Relaxed structures: TiIrO4

The outermost plane of O on both faces of a (100) film of TiIrO4 was replaced by S or Se. The film has 18 atoms in its cell. They relaxed, at the in-plane lattice that an earlier step gave it.

A (100) film of TiIrO4, about 10 Å thick ({110} on the underlying tetragonal axes), relaxed in PBEsol:
18
Lattice="3.058 0 0 0 6.4415 0 0 0 21.8755" pbc="T T F"
O 1.529 3.221 6.548
Ti 0 3.221 7.578
O 0 1.215 7.679
O 0 5.226 7.679
Ir 1.529 0 7.785
O 1.529 3.221 9.007
O 1.529 0 9.696
Ti 0 0 10.938
O 0 1.969 10.938
Ir 1.529 3.221 10.938
O 0 4.473 10.938
O 1.529 0 12.179
O 1.529 3.221 12.868
Ir 1.529 0 14.091
O 0 1.215 14.197
O 0 5.226 14.197
Ti 0 3.221 14.297
O 1.529 3.221 15.327

A (100) film of TiIrO4, about 10 Å thick ({110} on the underlying tetragonal axes), with S for the outermost O, relaxed in PBEsol:
18
Lattice="3.058 0 0 0 6.4415 0 0 0 21.7792" pbc="T T F"
S 1.529 3.221 5.854
Ir 1.529 0 7.742
O 0 1.222 7.678
Ti 0 3.221 7.687
O 0 5.219 7.678
O 1.529 3.221 8.902
O 1.529 0 9.657
Ti 0 0 10.89
O 0 1.965 10.89
Ir 1.529 3.221 10.89
O 0 4.477 10.89
O 1.529 0 12.122
O 1.529 3.221 12.877
Ir 1.529 0 14.037
O 0 1.222 14.101
Ti 0 3.221 14.092
O 0 5.219 14.101
S 1.529 3.221 15.925

A (100) film of TiIrO4, about 10 Å thick ({110} on the underlying tetragonal axes), with Se for the outermost O, relaxed in PBEsol:
18
Lattice="3.058 0 0 0 6.4415 0 0 0 21.7792" pbc="T T F"
Se 1.529 3.221 5.651
Ir 1.529 0 7.728
O 0 1.24 7.678
Ti 0 3.221 7.744
O 0 5.202 7.678
O 1.529 3.221 8.892
O 1.529 0 9.654
Ti 0 0 10.89
O 0 1.963 10.89
Ir 1.529 3.221 10.89
O 0 4.478 10.89
O 1.529 0 12.125
O 1.529 3.221 12.887
Ti 0 3.221 14.035
Ir 1.529 0 14.051
O 0 1.24 14.101
O 0 5.202 14.101
Se 1.529 3.221 16.128
